Relaxed structures: GaAl4P5

In GaAl4P5, every P atom was replaced by As or Sb. Each began in the structure of GaAl4P5, and the atoms and the lattice relaxed within its symmetry.

GaAl4Sb5 (Cm), relaxed in PBEsol (VASP):
{"group": "Cm", "cell": {"a": 14.44, "b": 4.36, "c": 10.662, "beta": 119.56}, "sites": [["Al", "2a", 0.0006, 0, 0.0011], ["Al", "2a", 0.1998, 0, 0.7987], ["Al", "2a", 0.3002, 0.5, 0.2004], ["Al", "2a", 0.3994, 0, 0.5995], ["Ga", "2a", 0.0998, 0.5, 0.3999], ["Sb", "2a", 0.001, 0, 0.2519], ["Sb", "2a", 0.0996, 0.5, 0.6484], ["Sb", "2a", 0.2004, 0, 0.0496], ["Sb", "2a", 0.2988, 0.5, 0.4498], ["Sb", "2a", 0.4005, 0, 0.8507]]}

GaAl4As5 (Cm), held on the lattice of GaAl4P5, relaxed in PBEsol (VASP):
{"group": "Cm", "cell": {"a": 12.816, "b": 3.865, "c": 9.465, "beta": 119.51}, "sites": [["Al", "2a", 0.1003, 0.5, 0.4], ["Al", "2a", 0.2001, 0, 0.7997], ["Al", "2a", 0.3, 0.5, 0.2008], ["Al", "2a", 0.4995, 0.5, 0.9994], ["As", "2a", 0.0996, 0.5, 0.1494], ["As", "2a", 0.2004, 0, 0.5499], ["As", "2a", 0.2997, 0.5, 0.9504], ["As", "2a", 0.4003, 0, 0.3506], ["As", "2a", 0.4999, 0.5, 0.7496], ["Ga", "2a", 0.4002, 0, 0.6002]]}
